Relaxed structures: TaW2Mo

Hydrostatic pressure was applied to TaW2Mo. The atoms and the lattice relaxed at each pressure.

TaW2Mo (Immm), relaxed in LDA (GPAW):
{"group": "Immm", "cell": {"a": 3.146, "b": 4.44, "c": 8.957}, "sites": [["Mo", "2c", 0, 0, 0.5], ["Ta", "2a", 0, 0, 0], ["W", "4j", 0, 0.5, 0.2465]]}

TaW2Mo (Immm), relaxed in TM (VASP):
{"group": "Immm", "cell": {"a": 3.184, "b": 4.493, "c": 9.061}, "sites": [["Mo", "2c", 0, 0, 0.5], ["Ta", "2a", 0, 0, 0], ["W", "4j", 0, 0.5, 0.2461]]}

TaW2Mo (Immm), relaxed in r2SCAN+D3(BJ)-ATM+SOC (our DFT code):
{"group": "Immm", "cell": {"a": 3.18, "b": 4.488, "c": 9.058}, "sites": [["Mo", "2c", 0, 0, 0.5], ["Ta", "2a", 0, 0, 0], ["W", "4j", 0, 0.5, 0.2457]]}

TaW2Mo (Immm), relaxed in HSE06 (our DFT code):
{"group": "Immm", "cell": {"a": 3.183, "b": 4.474, "c": 9.073}, "sites": [["Mo", "2c", 0, 0, 0.5], ["Ta", "2a", 0, 0, 0], ["W", "4j", 0, 0.5, 0.2452]]}

TaW2Mo (Immm), relaxed in HISS (our DFT code):
{"group": "Immm", "cell": {"a": 3.177, "b": 4.454, "c": 9.086}, "sites": [["Mo", "2c", 0, 0, 0.5], ["Ta", "2a", 0, 0, 0], ["W", "4j", 0, 0.5, 0.2446]]}

TaW2Mo (Immm), at 4 GPa, relaxed in r2SCAN (our DFT code):
{"group": "Immm", "cell": {"a": 3.173, "b": 4.475, "c": 9.033}, "sites": [["Mo", "2c", 0, 0, 0.5], ["Ta", "2a", 0, 0, 0], ["W", "4j", 0, 0.5, 0.2459]]}

TaW2Mo (Immm), at 4 GPa, relaxed in PBEsol (our DFT code):
{"group": "Immm", "cell": {"a": 3.155, "b": 4.453, "c": 8.983}, "sites": [["Mo", "2c", 0, 0, 0.5], ["Ta", "2a", 0, 0, 0], ["W", "4j", 0, 0.5, 0.2463]]}

TaW2Mo (Immm), at 4 GPa, relaxed in TM (VASP):
{"group": "Immm", "cell": {"a": 3.17, "b": 4.473, "c": 9.02}, "sites": [["Mo", "2c", 0, 0, 0.5], ["Ta", "2a", 0, 0, 0], ["W", "4j", 0, 0.5, 0.2462]]}

TaW2Mo (Immm), at 4 GPa, relaxed in r2SCAN+D3(BJ)-ATM+SOC (our DFT code):
{"group": "Immm", "cell": {"a": 3.165, "b": 4.468, "c": 9.016}, "sites": [["Mo", "2c", 0, 0, 0.5], ["Ta", "2a", 0, 0, 0], ["W", "4j", 0, 0.5, 0.2458]]}

TaW2Mo (Immm), at 4 GPa, relaxed in HSE06 (our DFT code):
{"group": "Immm", "cell": {"a": 3.168, "b": 4.457, "c": 9.029}, "sites": [["Mo", "2c", 0, 0, 0.5], ["Ta", "2a", 0, 0, 0], ["W", "4j", 0, 0.5, 0.2453]]}

TaW2Mo (Immm), at 4 GPa, relaxed in HISS (our DFT code):
{"group": "Immm", "cell": {"a": 3.164, "b": 4.436, "c": 9.042}, "sites": [["Mo", "2c", 0, 0, 0.5], ["Ta", "2a", 0, 0, 0], ["W", "4j", 0, 0.5, 0.2447]]}

TaW2Mo (Immm), at 4 GPa, relaxed in LDA (SIESTA):
{"group": "Immm", "cell": {"a": 3.14, "b": 4.43, "c": 8.93}, "sites": [["Mo", "2c", 0, 0, 0.5], ["Ta", "2a", 0, 0, 0], ["W", "4j", 0, 0.5, 0.2467]]}

TaW2Mo (Immm), at 8 GPa, relaxed in r2SCAN (our DFT code):
{"group": "Immm", "cell": {"a": 3.159, "b": 4.456, "c": 8.994}, "sites": [["Mo", "2c", 0, 0, 0.5], ["Ta", "2a", 0, 0, 0], ["W", "4j", 0, 0.5, 0.246]]}

TaW2Mo (Immm), at 8 GPa, relaxed in PBEsol (our DFT code):
{"group": "Immm", "cell": {"a": 3.142, "b": 4.435, "c": 8.943}, "sites": [["Mo", "2c", 0, 0, 0.5], ["Ta", "2a", 0, 0, 0], ["W", "4j", 0, 0.5, 0.2464]]}

TaW2Mo (Immm), at 8 GPa, relaxed in TM (VASP):
{"group": "Immm", "cell": {"a": 3.156, "b": 4.454, "c": 8.982}, "sites": [["Mo", "2c", 0, 0, 0.5], ["Ta", "2a", 0, 0, 0], ["W", "4j", 0, 0.5, 0.2462]]}

TaW2Mo (Immm), at 8 GPa, relaxed in r2SCAN+D3(BJ)-ATM+SOC (our DFT code):
{"group": "Immm", "cell": {"a": 3.152, "b": 4.449, "c": 8.978}, "sites": [["Mo", "2c", 0, 0, 0.5], ["Ta", "2a", 0, 0, 0], ["W", "4j", 0, 0.5, 0.2459]]}

TaW2Mo (Immm), at 8 GPa, relaxed in HSE06 (our DFT code):
{"group": "Immm", "cell": {"a": 3.154, "b": 4.44, "c": 8.989}, "sites": [["Mo", "2c", 0, 0, 0.5], ["Ta", "2a", 0, 0, 0], ["W", "4j", 0, 0.5, 0.2453]]}

TaW2Mo (Immm), at 8 GPa, relaxed in HISS (our DFT code):
{"group": "Immm", "cell": {"a": 3.151, "b": 4.42, "c": 9.0}, "sites": [["Mo", "2c", 0, 0, 0.5], ["Ta", "2a", 0, 0, 0], ["W", "4j", 0, 0.5, 0.2447]]}

TaW2Mo (Immm), at 8 GPa, relaxed in LDA (SIESTA):
{"group": "Immm", "cell": {"a": 3.127, "b": 4.413, "c": 8.892}, "sites": [["Mo", "2c", 0, 0, 0.5], ["Ta", "2a", 0, 0, 0], ["W", "4j", 0, 0.5, 0.2468]]}

TaW2Mo (Immm), at 16 GPa, relaxed in r2SCAN (our DFT code):
{"group": "Immm", "cell": {"a": 3.133, "b": 4.42, "c": 8.922}, "sites": [["Mo", "2c", 0, 0, 0.5], ["Ta", "2a", 0, 0, 0], ["W", "4j", 0, 0.5, 0.2461]]}

TaW2Mo (Immm), at 16 GPa, relaxed in PBEsol (our DFT code):
{"group": "Immm", "cell": {"a": 3.117, "b": 4.401, "c": 8.867}, "sites": [["Mo", "2c", 0, 0, 0.5], ["Ta", "2a", 0, 0, 0], ["W", "4j", 0, 0.5, 0.2465]]}

TaW2Mo (Immm), at 16 GPa, relaxed in LDA (GPAW):
{"group": "Immm", "cell": {"a": 3.096, "b": 4.37, "c": 8.806}, "sites": [["Mo", "2c", 0, 0, 0.5], ["Ta", "2a", 0, 0, 0], ["W", "4j", 0, 0.5, 0.2467]]}

TaW2Mo (Immm), at 16 GPa, relaxed in TM (VASP):
{"group": "Immm", "cell": {"a": 3.13, "b": 4.419, "c": 8.911}, "sites": [["Mo", "2c", 0, 0, 0.5], ["Ta", "2a", 0, 0, 0], ["W", "4j", 0, 0.5, 0.2463]]}

TaW2Mo (Immm), at 16 GPa, relaxed in r2SCAN+D3(BJ)-ATM+SOC (our DFT code):
{"group": "Immm", "cell": {"a": 3.126, "b": 4.414, "c": 8.906}, "sites": [["Mo", "2c", 0, 0, 0.5], ["Ta", "2a", 0, 0, 0], ["W", "4j", 0, 0.5, 0.246]]}

TaW2Mo (Immm), at 16 GPa, relaxed in HSE06 (our DFT code):
{"group": "Immm", "cell": {"a": 3.128, "b": 4.408, "c": 8.912}, "sites": [["Mo", "2c", 0, 0, 0.5], ["Ta", "2a", 0, 0, 0], ["W", "4j", 0, 0.5, 0.2455]]}

TaW2Mo (Immm), at 16 GPa, relaxed in HISS (our DFT code):
{"group": "Immm", "cell": {"a": 3.128, "b": 4.391, "c": 8.921}, "sites": [["Mo", "2c", 0, 0, 0.5], ["Ta", "2a", 0, 0, 0], ["W", "4j", 0, 0.5, 0.2449]]}
